Magnetic moments of Tl2Ti3MnO9 (C2/m)

The starting structure is that of Tl2Ti4O9 (C2/m), with the Ti on one of its sites replaced by Mn.

Method
VASP relaxed the atoms and the lattice in PBE+U, with PBE PAW potentials (O, Ti_pv, Mn_pv, Tl_d), a 520 eV cutoff, Gaussian smearing of 0.05 eV, U = 3.9 eV on Mn d and 6×6×2 k-points along the computed cell's own vectors. r2SCAN was run once at that geometry, with no U, from the same starting spins. The spins are collinear and spin–orbit coupling is left out, so no moment has an orbital part. An atom's moment is the part within a sphere round it, so the atoms' moments needn't add up to the cell's. In a test, such moments on V to Ni lay typically 0.2 to 0.4 μB from measured ordered moments. In a test, a search of spin orders like the one below ended with antiparallel spins for three in four known antiferromagnets, and with parallel ones for seven in eight ferromagnets.

Computing times, on virtual CPUs of a shared server
Method | k-points | Work | Runs | Total CPU time
PBE+U (VASP) | 6×6×2 | 1 cell of 30 atoms, relaxed | 4 | 12 h
r2SCAN (VASP) | 6×6×2 | 1 cell of 30 atoms, fixed geometry | 1 | 6.2 h
A total includes any relaxation, mostly from another method's geometry, and further runs for band edges, spin states, other properties or references, whose cells and meshes can differ.

The PBE+U formation energy is against the pure elements, each relaxed by the same method but with no U on Mn. It includes the fitted corrections of Wang et al. (2021) that the Materials Project uses: −0.687 eV for each O and −1.668 eV for each Mn. In a test on known compounds, such values lay typically 0.05 eV per atom from measured enthalpies, and over 0.18 in one case of ten. It doesn't show whether the crystal is stable against other compounds.

Structure
The crystal is monoclinic, C2/m (No. 12), with a = 19.160 Å, b = 3.810 Å, c = 12.146 Å, β = 104.4°. These and the sites are of the conventional cell, and the computed one has 30 atoms.

Element | Site | Position | Spin moment in PBE+U (μB) | Spin moment in r2SCAN (μB)
O | 4i | 0.7646, 0, 0.2037 | −0.03 | −0.01
O | 4i | 0.3023, 0, 0.3542 | −0.06 | 0.00
O | 4i | 0.3410, 0, 0.1373 | 0.00 | 0.00
O | 4i | 0.2679, 0, 0.5787 | −0.02 | 0.00
O | 4i | 0.0968, 0, 0.6912 | −0.03 | 0.03
O | 4i | 0.0411, 0, 0.8785 | −0.01 | −0.01
O | 4i | 0.1298, 0, 0.4777 | −0.04 | 0.01
O | 4i | 0.1615, 0, 0.2483 | 0.00 | 0.00
O | 4i | 0.1837, 0, 0.0307 | 0.00 | 0.00
Ti | 4i | 0.2432, 0, 0.1667 | 0.01 | 0.01
Ti | 4i | 0.1289, 0, 0.8650 | 0.02 | 0.02
Ti | 4i | 0.2006, 0, 0.3996 | 0.03 | 0.02
Mn | 4i | 0.1768, 0, 0.6338 | 3.11 | 2.86
Tl | 4i | 0.5770, 0, 0.1005 | 0.00 | 0.00
Tl | 4i | 0.4978, 0, 0.3408 | 0.00 | 0.00

Results
Property | Method and value
Net spin moment of the 30-atom cell | PBE+U gives 6.00 μB, r2SCAN gives 6.00 μB
Formation energy | PBE+U gives −2.657 eV/atom
Volume | PBE+U gives 14.31 Å³ per atom

In PBE+U the state given has parallel spins, and a gap at the computed k-points. Its spins started with sizes of 0.6 μB on Ti and 5 μB on Mn. The crystal was first relaxed from a start with parallel spins, and one other pattern of signs was then tried at that geometry. The first state is the one given. The other had antiparallel spins that cancel, and lay 2 meV per atom of Mn above it. So small a difference leaves the true order open. The relaxation kept the symmetry of the atoms and their starting spins. Any distortions of under 0.02 Å were then averaged out.